Relaxed structures: HfSiO4

In HfSiO4, every Si atom was replaced by Ti, Ge or Sn. Each began in the structure of HfSiO4, and the atoms and the lattice relaxed within its symmetry.

HfSnO4 (I41/amd), relaxed in LDA (GPAW):
{"group": "I4_1/amd", "origin": 2, "cell": {"a": 6.688, "c": 6.719}, "sites": [["Hf", "4b", 0, 0.25, 0.375], ["O", "16h", 0, 0.0601, 0.6613], ["Sn", "4a", 0, 0.25, 0.875]]}

HfTiO4 (I41/amd), held on the lattice of HfSiO4, relaxed in LDA (GPAW):
{"group": "I4_1/amd", "origin": 2, "cell": {"a": 6.533, "c": 5.938}, "sites": [["Hf", "4b", 0, 0.25, 0.375], ["O", "16h", 0, 0.0543, 0.6791], ["Ti", "4a", 0, 0.25, 0.875]]}
